Crystal record: V4SnC2Se (P-6m2)

The starting structure is a calculated one from the Open Quantum Materials Database.

VASP relaxed the cell in r2SCAN, with PBE PAW potentials (C, V_sv, Se, Sn_d), a 520 eV cutoff, Gaussian smearing of 0.1 eV. That geometry also served for RPA@r2SCAN (VASP). A copy was also relaxed with PBEsol (VASP).

Computing times, on virtual CPUs of a shared Intel Xeon server
Method | k-points | One run
r2SCAN (VASP) | 15×15×3 | not given
r2SCAN (GPAW) | 15×15×3 | 3.2 min on 8 CPUs
PBEsol (VASP) | 15×15×3 | not given
LAK (VASP) | 15×15×3 | not given
rMS-RPBEl (VASP) | 15×15×3 | not given
HSEsol (VASP) | 8×8×2 | not given
HSE06 (VASP) | 8×8×2 | not given
RPA@r2SCAN (VASP) | n/a | not given
PBEsol+DMFT (w2dynamics) | 18×18×4 | not given
One run is the wall time to compute the 8-atom cell from scratch, at fixed geometry with those k-points, plus any analysis of its bands, orbitals and charges, which differs between methods. The RPA's time for a cell covers about twenty starts of its program, on the primitive cell and several k-meshes, which count as one run. DMFT's k-points and times are for primitive cells, which can have fewer atoms, and one run covers its bands and all the iterations of its loop.

The formation energy's elemental references include diamond-cubic C. The RPA's numerical error is about 5 meV per atom in a crystal with a clear gap and 15 in one without, or at times three times that, so it doesn't resolve smaller differences. The density of states is a broadened average over interpolated bands, and can be 20% or more from the value at the Fermi level itself.

The crystal is hexagonal (P-6m2). Its primitive cell in JSON:
{"lattice_angstrom": [[3.1556, 0.0, 0.0], [-1.5778, 2.7329, 0.0], [0.0, 0.0, 11.954]], "species": ["C", "C", "V", "V", "V", "V", "Se", "Sn"], "fractional": [[0.6667, 0.3333, 0.2658], [0.6667, 0.3333, 0.7342], [0.0, 0.0, 0.348], [0.0, 0.0, 0.652], [0.3333, 0.6667, 0.1871], [0.3333, 0.6667, 0.8129], [0.3333, 0.6667, 0.5], [0.0, 0.0, 0.0]]}

At 0 K, the machine-learned potential SevenNet-0 finds no imaginary vibration in a supercell of 32 atoms.

Property | r2SCAN | PBEsol | RPA@r2SCAN
Formation energy (eV/atom) | −0.544 | −0.548 | −0.521
Volume per atom (Å³) | 12.89 | 12.50 | n/a
Density of states at E_F (states/eV per atom) | 0.67 | 0.73 | n/a

It has no band gap in r2SCAN, and the states at the Fermi level are mainly V d. Dynamical mean-field theory (PBEsol+DMFT in w2dynamics; U = 4.9 eV and J = 0.64 eV on V d; a static U of 3 eV on Se p) describes the paramagnet at 600 K. Such results depend on U and J, and some true Mott insulators stay metals. The paramagnet is a Fermi liquid. It has a mass enhancement of 1.3 and no large unscreened d moment.